Relaxed structures: AgNCO

In AgNCO, every N atom was replaced by P or As. Each began in the structure of AgNCO, and the atoms and the lattice relaxed within its symmetry.

AgNCO (P21/m), relaxed in rVV10 (VASP):
{"group": "P2_1/m", "cell": {"a": 3.314, "b": 6.4, "c": 5.633, "beta": 90.59}, "sites": [["Ag", "2a", 0, 0, 0], ["C", "2e", 0.2942, 0.75, 0.4309], ["N", "2e", 0.1485, 0.75, 0.2332], ["O", "2e", 0.4399, 0.75, 0.6274]]}

AgNCO (P21/m), relaxed in LDA (our DFT code) (doubtful: it relaxed to a cell whose proportions differ from the given one's by over 8%):
{"group": "P2_1/m", "cell": {"a": 3.176, "b": 5.861, "c": 5.775, "beta": 91.71}, "sites": [["Ag", "2a", 0, 0, 0], ["C", "2e", 0.2877, 0.25, 0.5799], ["N", "2e", 0.1468, 0.25, 0.7706], ["O", "2e", 0.4278, 0.25, 0.3926]]}

AgPCO (P21/m), unstable to distortion according to a learned potential, relaxed in rVV10 (VASP):
{"group": "P2_1/m", "cell": {"a": 4.411, "b": 5.947, "c": 6.161, "beta": 102.26}, "sites": [["Ag", "2a", 0, 0, 0], ["C", "2e", 0.2352, 0.75, 0.4235], ["O", "2e", 0.1297, 0.75, 0.5846], ["P", "2e", 0.4107, 0.75, 0.2074]]}

AgPCO (P21/m), unstable to distortion according to a learned potential, relaxed in LDA (our DFT code):
{"group": "P2_1/m", "cell": {"a": 4.132, "b": 5.671, "c": 6.095, "beta": 96.05}, "sites": [["Ag", "2a", 0, 0, 0], ["C", "2e", 0.2208, 0.75, 0.4057], ["O", "2e", 0.1015, 0.75, 0.5706], ["P", "2e", 0.4178, 0.75, 0.1807]]}

AgPCO (P21/m), unstable to distortion according to a learned potential, relaxed in HSE06+D3 (VASP):
{"group": "P2_1/m", "cell": {"a": 4.502, "b": 6.146, "c": 6.202, "beta": 103.06}, "sites": [["Ag", "2a", 0, 0, 0], ["C", "2e", 0.2354, 0.75, 0.4111], ["O", "2e", 0.1447, 0.75, 0.5726], ["P", "2e", 0.3916, 0.75, 0.1928]]}

AgAsCO (P21/m), relaxed in rVV10 (VASP):
{"group": "P2_1/m", "cell": {"a": 4.67, "b": 5.882, "c": 6.291, "beta": 101.87}, "sites": [["Ag", "2a", 0, 0, 0], ["As", "2e", 0.4285, 0.25, 0.2043], ["C", "2e", 0.2257, 0.25, 0.4264], ["O", "2e", 0.1114, 0.25, 0.5765]]}

AgAsCO (P21/m), relaxed in LDA (our DFT code):
{"group": "P2_1/m", "cell": {"a": 4.401, "b": 5.628, "c": 6.17, "beta": 98.35}, "sites": [["Ag", "2a", 0, 0, 0], ["As", "2e", 0.4316, 0.25, 0.1869], ["C", "2e", 0.2147, 0.25, 0.4139], ["O", "2e", 0.0927, 0.25, 0.5684]]}

AgAsCO (P21/m), relaxed in HSE06+D3 (VASP):
{"group": "P2_1/m", "cell": {"a": 4.771, "b": 6.047, "c": 6.362, "beta": 102.9}, "sites": [["Ag", "2a", 0, 0, 0], ["As", "2e", 0.405, 0.25, 0.1915], ["C", "2e", 0.2255, 0.25, 0.4135], ["O", "2e", 0.1276, 0.25, 0.5645]]}
